Relaxed structures: K5HF4

In K5HF4, every F atom was replaced by Cl or Br. Each began in the structure of K5HF4, and the atoms and the lattice relaxed within its symmetry.

K5HF4 (R-3m), relaxed in HSE06 (VASP):
{"group": "R-3m", "cell": {"a": 3.837, "c": 47.065}, "sites": [["F", "6c", 0, 0, 0.0984], ["F", "6c", 0, 0, 0.3005], ["H", "3b", 0, 0, 0.5], ["K", "3a", 0, 0, 0], ["K", "6c", 0, 0, 0.2021], ["K", "6c", 0, 0, 0.3989]]}

K5HCl4 (R-3m), relaxed in PBEsol (VASP):
{"group": "R-3m", "cell": {"a": 4.341, "c": 53.3}, "sites": [["Cl", "6c", 0, 0, 0.1034], ["Cl", "6c", 0, 0, 0.2989], ["H", "3b", 0, 0, 0.5], ["K", "3a", 0, 0, 0], ["K", "6c", 0, 0, 0.1956], ["K", "6c", 0, 0, 0.4023]]}

K5HCl4 (R-3m), relaxed in r2SCAN (VASP):
{"group": "R-3m", "cell": {"a": 4.372, "c": 53.677}, "sites": [["Cl", "6c", 0, 0, 0.1033], ["Cl", "6c", 0, 0, 0.2989], ["H", "3b", 0, 0, 0.5], ["K", "3a", 0, 0, 0], ["K", "6c", 0, 0, 0.1956], ["K", "6c", 0, 0, 0.4022]]}

K5HBr4 (R-3m), relaxed in PBEsol (VASP):
{"group": "R-3m", "cell": {"a": 4.518, "c": 55.662}, "sites": [["Br", "6c", 0, 0, 0.1048], ["Br", "6c", 0, 0, 0.2984], ["H", "3b", 0, 0, 0.5], ["K", "3a", 0, 0, 0], ["K", "6c", 0, 0, 0.1938], ["K", "6c", 0, 0, 0.4032]]}

K5HBr4 (R-3m), relaxed in r2SCAN (VASP):
{"group": "R-3m", "cell": {"a": 4.558, "c": 56.056}, "sites": [["Br", "6c", 0, 0, 0.1047], ["Br", "6c", 0, 0, 0.2984], ["H", "3b", 0, 0, 0.5], ["K", "3a", 0, 0, 0], ["K", "6c", 0, 0, 0.1938], ["K", "6c", 0, 0, 0.4032]]}
